Relaxed structures: Mg4SiGe

In Mg4SiGe, every Mg atom was replaced by Be, Ca or Ba. Each began in the structure of Mg4SiGe, and the atoms and the lattice relaxed within its symmetry.

Mg4SiGe (R-3m), relaxed in r2SCAN (VASP):
{"group": "R-3m", "cell": {"a": 4.485, "c": 21.964}, "sites": [["Ge", "3a", 0, 0, 0], ["Mg", "6c", 0, 0, 0.1253], ["Mg", "6c", 0, 0, 0.3753], ["Si", "3b", 0, 0, 0.5]]}

Mg4SiGe (R-3m), relaxed in LDA (Quantum ESPRESSO):
{"group": "R-3m", "cell": {"a": 4.433, "c": 21.706}, "sites": [["Ge", "3a", 0, 0, 0], ["Mg", "6c", 0, 0, 0.1253], ["Mg", "6c", 0, 0, 0.3752], ["Si", "3b", 0, 0, 0.5]]}

Be4SiGe (R-3m), unstable to distortion according to a learned potential, relaxed in PBEsol (VASP):
{"group": "R-3m", "cell": {"a": 3.75, "c": 18.342}, "sites": [["Be", "6c", 0, 0, 0.1261], ["Be", "6c", 0, 0, 0.3759], ["Ge", "3a", 0, 0, 0], ["Si", "3b", 0, 0, 0.5]]}

Be4SiGe (R-3m), unstable to distortion according to a learned potential, relaxed in LDA (Quantum ESPRESSO):
{"group": "R-3m", "cell": {"a": 3.71, "c": 18.146}, "sites": [["Be", "6c", 0, 0, 0.1261], ["Be", "6c", 0, 0, 0.3758], ["Ge", "3a", 0, 0, 0], ["Si", "3b", 0, 0, 0.5]]}

Ca4SiGe (R-3m), relaxed in PBEsol (VASP):
{"group": "R-3m", "cell": {"a": 5.026, "c": 24.615}, "sites": [["Ca", "6c", 0, 0, 0.1252], ["Ca", "6c", 0, 0, 0.3752], ["Ge", "3a", 0, 0, 0], ["Si", "3b", 0, 0, 0.5]]}

Ca4SiGe (R-3m), relaxed in LDA (Quantum ESPRESSO):
{"group": "R-3m", "cell": {"a": 4.953, "c": 24.259}, "sites": [["Ca", "6c", 0, 0, 0.1251], ["Ca", "6c", 0, 0, 0.3751], ["Ge", "3a", 0, 0, 0], ["Si", "3b", 0, 0, 0.5]]}

Ba4SiGe (R-3m), relaxed in LDA (Quantum ESPRESSO):
{"group": "R-3m", "cell": {"a": 5.476, "c": 26.818}, "sites": [["Ba", "6c", 0, 0, 0.1253], ["Ba", "6c", 0, 0, 0.3754], ["Ge", "3a", 0, 0, 0], ["Si", "3b", 0, 0, 0.5]]}
